Relaxed structures: BaCaAg2Zn2

Films of BaCaAg2Zn2 with (11-20) faces were cut to different thicknesses. Each has the bulk's composition, and bare surfaces. The in-plane lattice was held at the bulk's, and all atoms relaxed.

BaCaAg2Zn2 (P-3m1), relaxed in PBEsol:
{"group": "P-3m1", "cell": {"a": 4.657, "c": 7.776}, "sites": [["Ag", "2d", "1/3", "2/3", 0.3029], ["Ba", "1a", 0, 0, 0], ["Ca", "1b", 0, 0, 0.5], ["Zn", "2d", "1/3", "2/3", 0.6964]]}

BaCaAg2Zn2 (P-3m1), relaxed in r2SCAN+SOC:
{"group": "P-3m1", "cell": {"a": 4.663, "c": 8.117}, "sites": [["Ag", "2d", "1/3", "2/3", 0.3002], ["Ba", "1a", 0, 0, 0], ["Ca", "1b", 0, 0, 0.5], ["Zn", "2d", "1/3", "2/3", 0.6999]]}

The (11-20) surface of BaCaAg2Zn2 (P-3m1), 4.7 Å film, relaxed in r2SCAN:
12
Lattice="8.1346 0 0 0 8.0731 0 0 0 15.3283" pbc="T T F"
Ca 4.067 4.037 6.37
Zn 2.574 1.318 6.515
Zn 5.561 6.755 6.515
Ag 5.451 1.276 6.596
Ag 2.683 6.798 6.596
Ba 0 4.037 6.825
Ba 0 0 8.503
Ag 2.683 2.761 8.732
Ag 5.451 5.312 8.732
Zn 5.561 2.719 8.814
Zn 2.574 5.355 8.814
Ca 4.067 0 8.958

The (11-20) surface of BaCaAg2Zn2 (P-3m1), 4.7 Å film, relaxed in PBEsol:
12
Lattice="7.7761 0 0 0 8.0657 0 0 0 15.3283" pbc="T T F"
Ca 3.888 4.033 6.386
Zn 2.486 1.266 6.502
Zn 5.29 6.8 6.502
Ag 5.273 1.317 6.615
Ag 2.503 6.748 6.615
Ba 0 4.033 6.835
Ba 0 0 8.493
Ag 2.503 2.716 8.713
Ag 5.273 5.35 8.713
Zn 5.29 2.767 8.826
Zn 2.486 5.299 8.826
Ca 3.888 0 8.943

The (11-20) surface of BaCaAg2Zn2 (P-3m1), 4.7 Å film, relaxed in r2SCAN+SOC:
12
Lattice="8.1174 0 0 0 8.0762 0 0 0 15.3283" pbc="T T F"
Ca 4.059 4.038 6.358
Zn 2.57 1.321 6.52
Zn 5.548 6.755 6.52
Ag 5.433 1.271 6.598
Ag 2.685 6.806 6.598
Ba 0 4.038 6.828
Ba 0 0 8.501
Ag 2.685 2.767 8.731
Ag 5.433 5.309 8.731
Zn 5.548 2.717 8.808
Zn 2.57 5.359 8.808
Ca 4.059 0 8.97

The (11-20) surface of BaCaAg2Zn2 (P-3m1), 7.0 Å film, relaxed in r2SCAN:
18
Lattice="8.1346 0 0 0 8.0731 0 0 0 17.6565" pbc="T T F"
Zn 2.666 1.328 6.491
Ba 0 4.037 6.494
Zn 5.469 6.745 6.491
Ag 5.494 1.319 6.585
Ag 2.641 6.755 6.585
Ca 4.067 4.037 6.743
Ba 0 0 8.828
Ca 4.067 0 8.828
Ag 2.274 2.672 8.828
Zn 5.927 2.698 8.828
Zn 2.208 5.375 8.828
Ag 5.86 5.401 8.828
Ca 4.067 4.037 10.914
Ag 5.494 1.319 11.072
Ag 2.641 6.755 11.072
Zn 2.666 1.328 11.165
Ba 0 4.037 11.162
Zn 5.469 6.745 11.165

The (11-20) surface of BaCaAg2Zn2 (P-3m1), 7.0 Å film, relaxed in PBEsol:
18
Lattice="7.7761 0 0 0 8.0657 0 0 0 17.6565" pbc="T T F"
Zn 2.516 1.316 6.512
Ba 0 4.033 6.541
Zn 5.26 6.75 6.512
Ag 5.288 1.322 6.585
Ag 2.488 6.744 6.585
Ca 3.888 4.033 6.665
Ba 0 0 8.828
Ca 3.888 0 8.828
Ag 2.225 2.687 8.828
Zn 5.594 2.703 8.828
Zn 2.182 5.363 8.828
Ag 5.551 5.379 8.828
Ca 3.888 4.033 10.991
Zn 2.516 1.316 11.145
Ag 5.288 1.322 11.072
Ba 0 4.033 11.115
Ag 2.488 6.744 11.072
Zn 5.26 6.75 11.145

The (11-20) surface of BaCaAg2Zn2 (P-3m1), 7.0 Å film, relaxed in r2SCAN+SOC:
18
Lattice="8.1174 0 0 0 8.0762 0 0 0 17.6565" pbc="T T F"
Zn 2.661 1.327 6.492
Ba 0 4.038 6.495
Zn 5.456 6.749 6.492
Ag 5.481 1.319 6.585
Ag 2.636 6.757 6.585
Ca 4.059 4.038 6.739
Ba 0 0 8.828
Ca 4.059 0 8.828
Ag 2.27 2.673 8.828
Zn 5.91 2.699 8.828
Zn 2.208 5.377 8.828
Ag 5.847 5.403 8.828
Ca 4.059 4.038 10.917
Ag 5.481 1.319 11.072
Ag 2.636 6.757 11.072
Zn 2.661 1.327 11.165
Ba 0 4.038 11.161
Zn 5.456 6.749 11.165

The (11-20) surface of BaCaAg2Zn2 (P-3m1), 9.3 Å film, relaxed in r2SCAN:
24
Lattice="8.1346 0 0 0 8.0731 0 0 0 19.9848" pbc="T T F"
Ba 0 4.037 6.427
Zn 2.697 1.299 6.611
Zn 5.438 6.774 6.611
Ag 5.454 1.311 6.669
Ca 4.067 4.037 6.738
Ag 2.68 6.763 6.669
Ba 0 0 8.676
Ag 2.206 2.689 8.811
Zn 5.959 2.705 8.823
Zn 2.176 5.368 8.823
Ag 5.928 5.384 8.811
Ca 4.067 0 9.122
Ca 4.067 4.037 10.863
Zn 2.176 1.332 11.162
Ag 5.928 1.348 11.174
Ag 2.206 6.726 11.174
Zn 5.959 6.742 11.162
Ba 0 4.037 11.309
Ca 4.067 0 13.246
Ag 2.68 2.726 13.316
Ag 5.454 5.347 13.316
Zn 5.438 2.737 13.374
Zn 2.697 5.336 13.374
Ba 0 0 13.557

The (11-20) surface of BaCaAg2Zn2 (P-3m1), 9.3 Å film, relaxed in PBEsol:
24
Lattice="7.7761 0 0 0 8.0657 0 0 0 19.9848" pbc="T T F"
Ba 0 4.033 6.449
Zn 2.553 1.297 6.604
Zn 5.223 6.768 6.604
Ag 5.254 1.32 6.661
Ca 3.888 4.033 6.728
Ag 2.522 6.746 6.661
Ba 0 0 8.688
Ag 2.108 2.688 8.813
Zn 5.692 2.699 8.837
Zn 2.084 5.367 8.837
Ag 5.668 5.378 8.813
Ca 3.888 0 9.092
Ca 3.888 4.033 10.893
Zn 2.084 1.334 11.147
Zn 5.692 6.732 11.147
Ag 5.668 1.345 11.171
Ag 2.108 6.721 11.171
Ba 0 4.033 11.297
Ca 3.888 0 13.257
Ag 2.522 2.713 13.323
Ag 5.254 5.353 13.323
Zn 5.223 2.735 13.381
Zn 2.553 5.33 13.381
Ba 0 0 13.536

The (11-20) surface of BaCaAg2Zn2 (P-3m1), 9.3 Å film, relaxed in r2SCAN+SOC:
24
Lattice="8.1174 0 0 0 8.0762 0 0 0 19.9848" pbc="T T F"
Ba 0 4.038 6.426
Zn 2.691 1.3 6.608
Zn 5.427 6.777 6.608
Ag 5.444 1.312 6.669
Ca 4.059 4.038 6.733
Ag 2.673 6.764 6.669
Ba 0 0 8.678
Ag 2.204 2.689 8.809
Zn 5.943 2.706 8.824
Zn 2.174 5.37 8.824
Ag 5.913 5.387 8.809
Ca 4.059 0 9.12
Ca 4.059 4.038 10.865
Zn 2.174 1.332 11.161
Ag 5.913 1.349 11.175
Ag 2.204 6.728 11.175
Zn 5.943 6.744 11.161
Ba 0 4.038 11.307
Ca 4.059 0 13.252
Ag 2.673 2.726 13.316
Ag 5.444 5.35 13.316
Zn 5.427 2.739 13.377
Zn 2.691 5.338 13.377
Ba 0 0 13.559
